Relaxed structures: Ti4AlC2As

A uniaxial stress strained Ti4AlC2As along [1-100]. Positive strain is tensile. Indices refer to the conventional cell of the ordered crystal (P-6m2). The atoms and the rest of the lattice relaxed, so that the only stress is the imposed one.

Ti4AlC2As (P-6m2), relaxed in PBEsol (Quantum ESPRESSO):
{"group": "P-6m2", "cell": {"a": 3.083, "c": 12.914}, "sites": [["Al", "1b", 0, 0, 0.5], ["As", "1c", "1/3", "2/3", 0], ["C", "2i", "2/3", "1/3", 0.239], ["Ti", "2g", 0, 0, 0.1504], ["Ti", "2h", "1/3", "2/3", 0.3258]]}

Ti4AlC2As (P-6m2), +1% uniaxial strain along [1-100], relaxed in r2SCAN (VASP):
{"group": "Amm2", "cell": {"a": 12.862, "b": 3.111, "c": 5.467}, "sites": [["Al", "2b", 0.5, 0, 0.6645], ["As", "2a", 0, 0, 0.3359], ["C", "4c", 0.2372, 0, 0.0002], ["Ti", "4c", 0.1479, 0, 0.6665], ["Ti", "4c", 0.3251, 0, 0.3332]]}

Ti4AlC2As (P-6m2), +1% uniaxial strain along [1-100], relaxed in PBEsol (Quantum ESPRESSO):
{"group": "Amm2", "cell": {"a": 12.881, "b": 3.072, "c": 5.393}, "sites": [["Al", "2b", 0.5, 0, 0.6642], ["As", "2a", 0, 0, 0.336], ["C", "4c", 0.2387, 0, 0.0002], ["Ti", "4c", 0.1501, 0, 0.6668], ["Ti", "4c", 0.3256, 0, 0.3329]]}

Ti4AlC2As (P-6m2), +2% uniaxial strain along [1-100], relaxed in r2SCAN (VASP):
{"group": "Amm2", "cell": {"a": 12.841, "b": 3.1, "c": 5.521}, "sites": [["Al", "2b", 0.5, 0, 0.6627], ["As", "2a", 0, 0, 0.3377], ["C", "4c", 0.2372, 0, 0.0004], ["Ti", "4c", 0.1478, 0, 0.6663], ["Ti", "4c", 0.325, 0, 0.3332]]}

Ti4AlC2As (P-6m2), +2% uniaxial strain along [1-100], relaxed in PBEsol (Quantum ESPRESSO):
{"group": "Amm2", "cell": {"a": 12.848, "b": 3.061, "c": 5.447}, "sites": [["Al", "2b", 0.5, 0, 0.662], ["As", "2a", 0, 0, 0.3383], ["C", "4c", 0.2385, 0, 0.0004], ["Ti", "4c", 0.1497, 0, 0.6668], ["Ti", "4c", 0.3253, 0, 0.3326]]}

Ti4AlC2As (P-6m2), +3% uniaxial strain along [1-100], relaxed in r2SCAN (VASP):
{"group": "Amm2", "cell": {"a": 12.818, "b": 3.09, "c": 5.575}, "sites": [["Al", "2b", 0.5, 0, 0.6612], ["As", "2a", 0, 0, 0.3391], ["C", "4c", 0.2372, 0, 0.0005], ["Ti", "4c", 0.1478, 0, 0.666], ["Ti", "4c", 0.325, 0, 0.3333]]}

Ti4AlC2As (P-6m2), +3% uniaxial strain along [1-100], relaxed in PBEsol (Quantum ESPRESSO):
{"group": "Amm2", "cell": {"a": 12.813, "b": 3.052, "c": 5.5}, "sites": [["Al", "2b", 0.5, 0, 0.6603], ["As", "2a", 0, 0, 0.3401], ["C", "4c", 0.2383, 0, 0.0005], ["Ti", "4c", 0.1494, 0, 0.6669], ["Ti", "4c", 0.3251, 0, 0.3324]]}

Ti4AlC2As (P-6m2), +3% uniaxial strain along [1-100], other dimensions held, relaxed in r2SCAN (VASP):
{"group": "Amm2", "cell": {"a": 12.883, "b": 3.125, "c": 5.575}, "sites": [["Al", "2b", 0.5, 0, 0.663], ["As", "2a", 0, 0, 0.3374], ["C", "4c", 0.2365, 0, 0.0004], ["Ti", "4c", 0.1474, 0, 0.666], ["Ti", "4c", 0.3238, 0, 0.3334]]}

Ti4AlC2As (P-6m2), +3% uniaxial strain along [1-100], other dimensions held, relaxed in PBEsol (Quantum ESPRESSO):
{"group": "Amm2", "cell": {"a": 12.914, "b": 3.083, "c": 5.5}, "sites": [["Al", "2b", 0.5, 0, 0.6622], ["As", "2a", 0, 0, 0.3384], ["C", "4c", 0.2378, 0, 0.0004], ["Ti", "4c", 0.1494, 0, 0.6666], ["Ti", "4c", 0.324, 0, 0.3327]]}
